Tetragonal RbFeBr4 from first principles

This crystal was built from RbFeF4 (P4/mmm) by replacing F by Br.

How was it computed?
We optimised the atoms and lattice with plane-wave PBEsol in our DFT code, keeping the symmetry. We then ran the hybrid HSE06 (VASP) and r2SCAN (our DFT code) on the result.

Computing times, on virtual CPUs of a shared Intel Xeon (Granite Rapids) server
Method | k-points | One run
PBEsol (our DFT code) | 4×4×4 | 2.6 min on 2 CPUs
r2SCAN (our DFT code) | 4×4×4 | 3.7 min on 2 CPUs
HSE06 (VASP) | 2×2×2 | not given
One run is the wall time to compute the 12-atom cell from scratch, at fixed geometry with those k-points, plus any analysis of its bands, orbitals and charges, which differs between methods.

A machine-learned potential finds that this structure, once disturbed, distorts and gains at least 186 meV per atom. The formation energy's elemental references include the Br2 molecule. Bulk RbFeBr4 was computed with one antiparallel order, which can lower its symmetry. At its relaxed geometry under PBEsol, the parallel order ends about 225 meV per magnetic atom higher, and no other order was tried.

Where are the atoms?
The crystal is tetragonal (P4/mmm). Its 12-atom cell in JSON:
{"lattice_angstrom": [[0.0, -7.0625, 0.0], [-7.0625, 0.0, 0.0], [-3.5313, -3.5313, -8.1847]], "species": ["Br", "Br", "Br", "Br", "Br", "Br", "Br", "Br", "Fe", "Fe", "Rb", "Rb"], "fractional": [[0.9012, 0.4012, 0.1976], [0.5988, 0.0988, 0.8024], [0.0, 0.0, 0.5], [0.0, 0.5, 0.5], [0.4012, 0.9012, 0.1976], [0.0988, 0.5988, 0.8024], [0.5, 0.5, 0.5], [0.5, 0.0, 0.5], [0.75, 0.25, 0.5], [0.25, 0.75, 0.5], [0.0, 0.0, 0.0], [0.5, 0.5, 0.0]]}

What does the calculation predict?
Property | Method and value
Band gap (eV) | PBEsol gives 0.26, HSE06 gives 1.80, r2SCAN gives 0.89
Formation energy (eV/atom) | PBEsol gives −0.927
Volume per atom (Å³) | PBEsol gives 34.02